Computed properties of CdCuGe2O4 (P4mm)

This crystal was modelled from MgZnO2 (P4/mmm; itself made from MgO by substitution) by making a 1 + 1 superlattice of Mg and Cd (001) planes, then rearranging the Mg and Zn atoms into a pattern of space group P4mm, then replacing Zn by Ge, then replacing Mg by Cu.

Structure relaxed by rev-vdW-DF2 in the program VASP.

Computing times, on virtual CPUs of a shared server
Method | k-points | One run
rev-vdW-DF2 (VASP) | 12×12×3 | 4.5 min on 6 CPUs
One run is the wall time to compute the 8-atom cell from scratch, at fixed geometry with those k-points, plus any analysis of its bands, orbitals and charges, which differs between methods.

A machine-learned potential finds that this structure, once disturbed, distorts and gains at least 161 meV per atom. The density of states is a broadened average over interpolated bands, and can be 20% or more from the value at the Fermi level itself. rev-vdW-DF2 often misses the gap of magnetic compounds like this one. The spins were started parallel, and another order may lie lower.

Formation energy (eV/atom): rev-vdW-DF2 gives −0.880
Spin moment per atom (μB): rev-vdW-DF2 gives 0.11
Volume per atom (Å³): rev-vdW-DF2 gives 12.96
Density of states at E_F (states/eV per atom): rev-vdW-DF2 gives 0.25

It has no band gap in rev-vdW-DF2, and the states at the Fermi level are mainly Cu d and O p.

Tetragonal, P4mm (No. 99), with a = 3.174 Å, c = 10.288 Å
O 1a (0, 0, 0.1984), 1a (0, 0, 0.8194), 1b (1/2, 1/2, 0.9811), 1b (1/2, 1/2, 0.4561)
Cd 1b (1/2, 1/2, 0.2304)
Ge 1b (1/2, 1/2, 0.7945), 1a (0, 0, 0.5129)
Cu 1a (0, 0, 0.0072)